Crystal record: Pb2MgZnS4 (Pmm2)

This crystal was derived from Pb2CdSnS4 (Pmm2; itself made from PbS by substitution) by replacing Cd by Mg, then replacing Sn by Zn.

The geometry is from r2SCAN (VASP, 500 eV cutoff) under symmetry constraints. Single-point runs followed with the hybrid HSE06 (VASP). Values from PBEsol (VASP) follow a separate relaxation.

Computing times, on virtual CPUs of a shared Intel Xeon server
Method | k-points | One run
r2SCAN (VASP) | 6×4×3 | not given
r2SCAN (GPAW) | 6×4×3 | 4 min on 4 CPUs
PBEsol (VASP) | 6×4×3 | not given
MS2 (GPAW) | 6×4×3 | 5.1 min on 2 CPUs
TASK (GPAW) | 6×4×3 | 2.9 min on 2 CPUs
HSEsol (VASP) | 3×2×2 | not given
HSE06 (VASP) | 3×2×2 | not given
One run is the wall time to compute the 8-atom cell from scratch, at fixed geometry with those k-points, plus any analysis of its bands, orbitals and charges, which differs between methods.

A machine-learned potential finds that this structure, once disturbed, distorts and gains at least 65 meV per atom. Spin-orbit coupling is left out of the properties listed below, though the crystal holds Pb. The formation energy's elemental references include the S8 molecule.

{"space_group": "Pmm2 (No. 25)", "abc_angstrom": [3.792, 5.757, 8.043], "angles": [90, 90, 90], "sites": [["S", "1c", 0.5, 0, 0.4006], ["S", "1b", 0, 0.5, 0.1715], ["S", "1c", 0.5, 0, 0.8159], ["S", "1b", 0, 0.5, 0.6023], ["Mg", "1d", 0.5, 0.5, 0.3863], ["Zn", "1a", 0, 0, 0.6208], ["Pb", "1a", 0, 0, 0.1395], ["Pb", "1d", 0.5, 0.5, 0.8631]]}

Property | r2SCAN | HSE06 | PBEsol
Band gap (eV) | 0.98 | 1.34 | 0.49
Formation energy (eV/atom) | −0.850 | n/a | −0.713
Volume per atom (Å³) | 21.95 | n/a | 21.28
Harmonic-mean electron mass (m_e) | 0.353 | n/a | 0.303
Harmonic-mean hole mass (m_e) | 0.41 | n/a | 0.35
Highest TO phonon at Γ (cm⁻¹) | n/a | n/a | 278

In r2SCAN the gap is indirect; the valence edge is mainly S p and Pb s; the conduction edge is mainly Zn s and Pb p.

At 0 K, PBEsol finds it unstable, with imaginary vibration at the zone centre (down to 131i cm⁻¹).